Relaxed structures: Cs2Al2P2S

Biaxial strain was applied to Cs2Al2P2S in the (001) plane. Positive strain is tensile. Indices refer to the conventional cell of the ordered crystal (C2/m). The atoms and the rest of the lattice relaxed, so that the only stress is the imposed one.

Cs2Al2P2S (C2/m), relaxed in PBEsol+D3(BJ) (GPAW):
{"group": "C2/m", "cell": {"a": 12.874, "b": 3.897, "c": 8.503, "beta": 121.79}, "sites": [["Al", "4i", 0.1928, 0, 0.0584], ["Cs", "4i", 0.0769, 0.5, 0.3604], ["P", "4i", 0.1954, 0, 0.7776], ["S", "2a", 0, 0, 0]]}

Cs2Al2P2S (C2/m), relaxed in HSE12s+SOC (our DFT code):
{"group": "C2/m", "cell": {"a": 13.101, "b": 3.97, "c": 8.736, "beta": 120.66}, "sites": [["Al", "4i", 0.19, 0, 0.0552], ["Cs", "4i", 0.0723, 0.5, 0.3534], ["P", "4i", 0.2037, 0, 0.791], ["S", "2a", 0, 0, 0]]}

Cs2Al2P2S (C2/m), -2% biaxial strain in the (001) plane, relaxed in HSE06 (our DFT code):
{"group": "C2/m", "cell": {"a": 12.861, "b": 3.899, "c": 8.777, "beta": 119.67}, "sites": [["Al", "4i", 0.1912, 0, 0.056], ["Cs", "4i", 0.0733, 0.5, 0.3528], ["P", "4i", 0.2013, 0, 0.7892], ["S", "2a", 0, 0, 0]]}

Cs2Al2P2S (C2/m), -2% biaxial strain in the (001) plane, relaxed in PBEsol (our DFT code):
{"group": "C2/m", "cell": {"a": 12.777, "b": 3.873, "c": 8.634, "beta": 120.12}, "sites": [["Al", "4i", 0.1926, 0, 0.0579], ["Cs", "4i", 0.0742, 0.5, 0.3549], ["P", "4i", 0.1975, 0, 0.7819], ["S", "2a", 0, 0, 0]]}

Cs2Al2P2S (C2/m), -2% biaxial strain in the (001) plane, relaxed in r2SCAN (our DFT code):
{"group": "C2/m", "cell": {"a": 12.837, "b": 3.896, "c": 8.784, "beta": 119.86}, "sites": [["Al", "4i", 0.1916, 0, 0.0562], ["Cs", "4i", 0.0757, 0.5, 0.3566], ["P", "4i", 0.2004, 0, 0.7886], ["S", "2a", 0, 0, 0]]}

Cs2Al2P2S (C2/m), -2% biaxial strain in the (001) plane, relaxed in PBEsol+D3(BJ) (GPAW):
{"group": "C2/m", "cell": {"a": 12.616, "b": 3.819, "c": 8.511, "beta": 120.77}, "sites": [["Al", "4i", 0.194, 0, 0.0596], ["Cs", "4i", 0.079, 0.5, 0.3613], ["P", "4i", 0.1927, 0, 0.7757], ["S", "2a", 0, 0, 0]]}

Cs2Al2P2S (C2/m), -2% biaxial strain in the (001) plane, relaxed in HSE12s+SOC (our DFT code):
{"group": "C2/m", "cell": {"a": 12.839, "b": 3.891, "c": 8.76, "beta": 119.63}, "sites": [["Al", "4i", 0.191, 0, 0.056], ["Cs", "4i", 0.0734, 0.5, 0.3534], ["P", "4i", 0.2014, 0, 0.7894], ["S", "2a", 0, 0, 0]]}

Cs2Al2P2S (C2/m), -1% biaxial strain in the (001) plane, relaxed in HSE06 (our DFT code):
{"group": "C2/m", "cell": {"a": 12.992, "b": 3.939, "c": 8.763, "beta": 120.19}, "sites": [["Al", "4i", 0.1907, 0, 0.0556], ["Cs", "4i", 0.0727, 0.5, 0.3528], ["P", "4i", 0.2024, 0, 0.79], ["S", "2a", 0, 0, 0]]}

Cs2Al2P2S (C2/m), -1% biaxial strain in the (001) plane, relaxed in PBEsol (our DFT code):
{"group": "C2/m", "cell": {"a": 12.908, "b": 3.913, "c": 8.624, "beta": 120.63}, "sites": [["Al", "4i", 0.1921, 0, 0.0574], ["Cs", "4i", 0.0733, 0.5, 0.3546], ["P", "4i", 0.1988, 0, 0.7828], ["S", "2a", 0, 0, 0]]}

Cs2Al2P2S (C2/m), -1% biaxial strain in the (001) plane, relaxed in r2SCAN (our DFT code):
{"group": "C2/m", "cell": {"a": 12.968, "b": 3.936, "c": 8.773, "beta": 120.36}, "sites": [["Al", "4i", 0.191, 0, 0.0557], ["Cs", "4i", 0.075, 0.5, 0.3565], ["P", "4i", 0.2015, 0, 0.7894], ["S", "2a", 0, 0, 0]]}

Cs2Al2P2S (C2/m), -1% biaxial strain in the (001) plane, relaxed in PBEsol+D3(BJ) (GPAW):
{"group": "C2/m", "cell": {"a": 12.745, "b": 3.858, "c": 8.507, "beta": 121.29}, "sites": [["Al", "4i", 0.1934, 0, 0.059], ["Cs", "4i", 0.078, 0.5, 0.3609], ["P", "4i", 0.194, 0, 0.7766], ["S", "2a", 0, 0, 0]]}

Cs2Al2P2S (C2/m), -1% biaxial strain in the (001) plane, relaxed in HSE12s+SOC (our DFT code):
{"group": "C2/m", "cell": {"a": 12.97, "b": 3.93, "c": 8.748, "beta": 120.15}, "sites": [["Al", "4i", 0.1905, 0, 0.0556], ["Cs", "4i", 0.0728, 0.5, 0.3534], ["P", "4i", 0.2025, 0, 0.7902], ["S", "2a", 0, 0, 0]]}

Cs2Al2P2S (C2/m), +1% biaxial strain in the (001) plane, relaxed in HSE06 (our DFT code):
{"group": "C2/m", "cell": {"a": 13.255, "b": 4.018, "c": 8.741, "beta": 121.21}, "sites": [["Al", "4i", 0.1897, 0, 0.0547], ["Cs", "4i", 0.0717, 0.5, 0.3529], ["P", "4i", 0.2047, 0, 0.7919], ["S", "2a", 0, 0, 0]]}

Cs2Al2P2S (C2/m), +1% biaxial strain in the (001) plane, relaxed in PBEsol (our DFT code):
{"group": "C2/m", "cell": {"a": 13.168, "b": 3.992, "c": 8.609, "beta": 121.68}, "sites": [["Al", "4i", 0.191, 0, 0.0564], ["Cs", "4i", 0.0718, 0.5, 0.3541], ["P", "4i", 0.2012, 0, 0.7848], ["S", "2a", 0, 0, 0]]}

Cs2Al2P2S (C2/m), +1% biaxial strain in the (001) plane, relaxed in r2SCAN (our DFT code):
{"group": "C2/m", "cell": {"a": 13.23, "b": 4.016, "c": 8.752, "beta": 121.34}, "sites": [["Al", "4i", 0.19, 0, 0.0549], ["Cs", "4i", 0.0737, 0.5, 0.3562], ["P", "4i", 0.2039, 0, 0.7913], ["S", "2a", 0, 0, 0]]}

Cs2Al2P2S (C2/m), +1% biaxial strain in the (001) plane, relaxed in PBEsol+D3(BJ) (GPAW):
{"group": "C2/m", "cell": {"a": 13.003, "b": 3.936, "c": 8.498, "beta": 122.29}, "sites": [["Al", "4i", 0.1922, 0, 0.0579], ["Cs", "4i", 0.0759, 0.5, 0.3599], ["P", "4i", 0.1967, 0, 0.7786], ["S", "2a", 0, 0, 0]]}

Cs2Al2P2S (C2/m), +1% biaxial strain in the (001) plane, relaxed in HSE12s+SOC (our DFT code):
{"group": "C2/m", "cell": {"a": 13.232, "b": 4.01, "c": 8.724, "beta": 121.16}, "sites": [["Al", "4i", 0.1896, 0, 0.0548], ["Cs", "4i", 0.0718, 0.5, 0.3534], ["P", "4i", 0.2049, 0, 0.792], ["S", "2a", 0, 0, 0]]}

Cs2Al2P2S (C2/m), +2% biaxial strain in the (001) plane, relaxed in HSE06 (our DFT code):
{"group": "C2/m", "cell": {"a": 13.386, "b": 4.058, "c": 8.731, "beta": 121.71}, "sites": [["Al", "4i", 0.1893, 0, 0.0543], ["Cs", "4i", 0.0712, 0.5, 0.3528], ["P", "4i", 0.206, 0, 0.793], ["S", "2a", 0, 0, 0]]}

Cs2Al2P2S (C2/m), +2% biaxial strain in the (001) plane, relaxed in PBEsol (our DFT code):
{"group": "C2/m", "cell": {"a": 13.299, "b": 4.031, "c": 8.603, "beta": 122.22}, "sites": [["Al", "4i", 0.1905, 0, 0.056], ["Cs", "4i", 0.071, 0.5, 0.3539], ["P", "4i", 0.2024, 0, 0.7859], ["S", "2a", 0, 0, 0]]}

Cs2Al2P2S (C2/m), +2% biaxial strain in the (001) plane, relaxed in r2SCAN (our DFT code):
{"group": "C2/m", "cell": {"a": 13.361, "b": 4.055, "c": 8.741, "beta": 121.82}, "sites": [["Al", "4i", 0.1896, 0, 0.0545], ["Cs", "4i", 0.073, 0.5, 0.356], ["P", "4i", 0.2052, 0, 0.7924], ["S", "2a", 0, 0, 0]]}

Cs2Al2P2S (C2/m), +2% biaxial strain in the (001) plane, relaxed in PBEsol+D3(BJ) (GPAW):
{"group": "C2/m", "cell": {"a": 13.132, "b": 3.975, "c": 8.494, "beta": 122.79}, "sites": [["Al", "4i", 0.1916, 0, 0.0573], ["Cs", "4i", 0.0748, 0.5, 0.3594], ["P", "4i", 0.1982, 0, 0.7798], ["S", "2a", 0, 0, 0]]}

Cs2Al2P2S (C2/m), +2% biaxial strain in the (001) plane, relaxed in HSE12s+SOC (our DFT code):
{"group": "C2/m", "cell": {"a": 13.363, "b": 4.05, "c": 8.713, "beta": 121.65}, "sites": [["Al", "4i", 0.1891, 0, 0.0544], ["Cs", "4i", 0.0713, 0.5, 0.3534], ["P", "4i", 0.2061, 0, 0.7931], ["S", "2a", 0, 0, 0]]}

Cs2Al2P2S (C2/m), +2% biaxial strain in the (001) plane, other dimensions held, relaxed in HSE06 (our DFT code):
{"group": "C2/m", "cell": {"a": 13.386, "b": 4.058, "c": 8.801, "beta": 121.21}, "sites": [["Al", "4i", 0.1892, 0, 0.054], ["Cs", "4i", 0.0698, 0.5, 0.3498], ["P", "4i", 0.2068, 0, 0.795], ["S", "2a", 0, 0, 0]]}

Cs2Al2P2S (C2/m), +2% biaxial strain in the (001) plane, other dimensions held, relaxed in PBEsol (our DFT code):
{"group": "C2/m", "cell": {"a": 13.299, "b": 4.031, "c": 8.663, "beta": 121.66}, "sites": [["Al", "4i", 0.1904, 0, 0.0556], ["Cs", "4i", 0.0698, 0.5, 0.3512], ["P", "4i", 0.2035, 0, 0.7879], ["S", "2a", 0, 0, 0]]}

Cs2Al2P2S (C2/m), +2% biaxial strain in the (001) plane, other dimensions held, relaxed in r2SCAN (our DFT code):
{"group": "C2/m", "cell": {"a": 13.361, "b": 4.055, "c": 8.808, "beta": 121.35}, "sites": [["Al", "4i", 0.1895, 0, 0.0542], ["Cs", "4i", 0.0718, 0.5, 0.3534], ["P", "4i", 0.206, 0, 0.7943], ["S", "2a", 0, 0, 0]]}

Cs2Al2P2S (C2/m), +2% biaxial strain in the (001) plane, other dimensions held, relaxed in PBEsol+D3(BJ) (GPAW):
{"group": "C2/m", "cell": {"a": 13.131, "b": 3.975, "c": 8.55, "beta": 122.3}, "sites": [["Al", "4i", 0.1915, 0, 0.057], ["Cs", "4i", 0.0741, 0.5, 0.3579], ["P", "4i", 0.199, 0, 0.7815], ["S", "2a", 0, 0, 0]]}

Cs2Al2P2S (C2/m), +2% biaxial strain in the (001) plane, other dimensions held, relaxed in HSE12s+SOC (our DFT code):
{"group": "C2/m", "cell": {"a": 13.363, "b": 4.05, "c": 8.782, "beta": 121.16}, "sites": [["Al", "4i", 0.189, 0, 0.054], ["Cs", "4i", 0.0699, 0.5, 0.3504], ["P", "4i", 0.2069, 0, 0.7951], ["S", "2a", 0, 0, 0]]}
